Relaxed structures: AlGaO3

In AlGaO3, a fraction x of the Ga atoms was replaced by Sc. Every composition used one cell of 10 atoms with 2 of these sites, and the atoms and the lattice relaxed.

Al2ScGaO6 (Cm), relaxed in PBE (VASP):
{"group": "Cm", "cell": {"a": 11.168, "b": 3.002, "c": 6.379, "beta": 105.85}, "sites": [["Al", "2a", 0.1582, 0.5, 0.33], ["Al", "2a", 0.3427, 0, 0.6548], ["Ga", "2a", 0.382, 0.5, 0.1793], ["O", "2a", 0.0071, 0.5, 0.7791], ["O", "2a", 0.1664, 0, 0.5277], ["O", "2a", 0.1924, 0, 0.1537], ["O", "2a", 0.2999, 0.5, 0.8629], ["O", "2a", 0.3394, 0.5, 0.4637], ["O", "2a", 0.4858, 0, 0.2242], ["Sc", "2a", 0.1261, 0, 0.8246]]}

AlScO3 (C2/m), unstable to distortion according to a learned potential, relaxed in PBE (VASP):
{"group": "C2/m", "cell": {"a": 11.036, "b": 3.023, "c": 6.636, "beta": 105.42}, "sites": [["Al", "4i", 0.1589, 0.5, 0.346], ["O", "4i", 0.0074, 0.5, 0.7833], ["O", "4i", 0.1608, 0, 0.5225], ["O", "4i", 0.2092, 0, 0.1555], ["Sc", "4i", 0.1287, 0, 0.8262]]}
